Relaxed structures: Sb2Te3

The amount of Cu in Sb2Te3 was varied, by putting it in place of one Sb atom in cells of 35, 20 and 10 atoms. In each cell the atoms and the lattice relaxed.

Cu substituting for Sb in Sb2Te3 (R-3m), 7.14% Cu, relaxed in r2SCAN+rVV10:
{"group": "R3", "cell": {"a": 11.222, "c": 31.289}, "sites": [["Cu", "3a", 0, 0, 0.2897], ["Sb", "3a", 0, 0, 0.4582], ["Sb", "9b", 0.0453, 0.2392, 0.1242], ["Sb", "9b", 0.0512, 0.2439, 0.9197], ["Sb", "9b", 0.1324, 0.7023, 0.4628], ["Sb", "9b", 0.1412, 0.7163, 0.253], ["Te", "3a", 0, 0, 0.0694], ["Te", "3a", 0, 0, 0.64], ["Te", "3a", 0, 0, 0.8552], ["Te", "9b", 0.0445, 0.2368, 0.5222], ["Te", "9b", 0.0471, 0.2357, 0.7389], ["Te", "9b", 0.0484, 0.2388, 0.3065], ["Te", "9b", 0.142, 0.7122, 0.6406], ["Te", "9b", 0.1431, 0.7155, 0.0711], ["Te", "9b", 0.1487, 0.7131, 0.8567]]}

Cu substituting for Sb in Sb2Te3 (R-3m), 7.14% Cu, relaxed in rVV10:
{"group": "R3", "cell": {"a": 11.524, "c": 30.867}, "sites": [["Cu", "3a", 0, 0, 0.8611], ["Sb", "3a", 0, 0, 0.0286], ["Sb", "9b", 0.0447, 0.2386, 0.6936], ["Sb", "9b", 0.0517, 0.2434, 0.4933], ["Sb", "9b", 0.132, 0.7026, 0.0321], ["Sb", "9b", 0.1418, 0.7164, 0.8263], ["Te", "3a", 0, 0, 0.2151], ["Te", "3a", 0, 0, 0.4268], ["Te", "3a", 0, 0, 0.6379], ["Te", "9b", 0.0453, 0.2375, 0.094], ["Te", "9b", 0.0477, 0.2365, 0.3067], ["Te", "9b", 0.0477, 0.2362, 0.881], ["Te", "9b", 0.1421, 0.7135, 0.2155], ["Te", "9b", 0.1435, 0.715, 0.6395], ["Te", "9b", 0.148, 0.7132, 0.4281]]}

Cu substituting for Sb in Sb2Te3 (R-3m), 12.5% Cu, relaxed in r2SCAN+rVV10:
{"group": "R3m", "cell": {"a": 8.422, "c": 30.752}, "sites": [["Cu", "3a", 0, 0, 0.0741], ["Sb", "3a", 0, 0, 0.8903], ["Sb", "9b", 0.0018, 0.5009, 0.1029], ["Sb", "9b", 0.0022, 0.5011, 0.9009], ["Te", "3a", 0, 0, 0.2901], ["Te", "3a", 0, 0, 0.5014], ["Te", "3a", 0, 0, 0.7126], ["Te", "9b", 0.0028, 0.5014, 0.717], ["Te", "9b", 0.1716, 0.3433, 0.6216], ["Te", "9b", 0.1731, 0.3463, 0.8349]]}

Cu substituting for Sb in Sb2Te3 (R-3m), 12.5% Cu, relaxed in rVV10:
{"group": "R3m", "cell": {"a": 8.643, "c": 30.607}, "sites": [["Cu", "3a", 0, 0, 0.5738], ["Sb", "3a", 0, 0, 0.3906], ["Sb", "9b", 0.0004, 0.5002, 0.6015], ["Sb", "9b", 0.0019, 0.5009, 0.4026], ["Te", "3a", 0, 0, 0.0017], ["Te", "3a", 0, 0, 0.2102], ["Te", "3a", 0, 0, 0.793], ["Te", "9b", 0.0058, 0.5029, 0.2147], ["Te", "9b", 0.1709, 0.3417, 0.124], ["Te", "9b", 0.1726, 0.3451, 0.3341]]}

Cu substituting for Sb in Sb2Te3 (R-3m), 25% Cu, relaxed in r2SCAN+rVV10:
10
Lattice="-4.1646 0 0 -2.0823 -3.6067 0 0 2.4045 19.5963" pbc="T T T"
Te -4.165 0 0.422
Cu -2.082 -1.202 2.141
Te -4.165 -2.404 3.23
Te -4.165 0 5.787
Sb -2.082 -1.202 7.547
Te -4.165 -2.404 9.624
Sb -4.165 0 11.648
Te -2.082 -1.202 13.422
Te -2.082 1.202 16.285
Sb -4.165 0 18.079

Cu substituting for Sb in Sb2Te3 (R-3m), 25% Cu, relaxed in rVV10:
10
Lattice="-4.2709 0 0 -2.1355 -3.6987 0 0 2.4658 19.6977" pbc="T T T"
Te -4.271 0 0.4
Cu -2.135 -1.233 2.139
Te -4.271 -2.466 3.24
Te -4.271 0 5.819
Sb -2.135 -1.233 7.601
Te -4.271 -2.466 9.705
Sb -4.271 0 11.776
Te -2.135 -1.233 13.575
Te -2.135 1.233 16.282
Sb -4.271 0 18.104
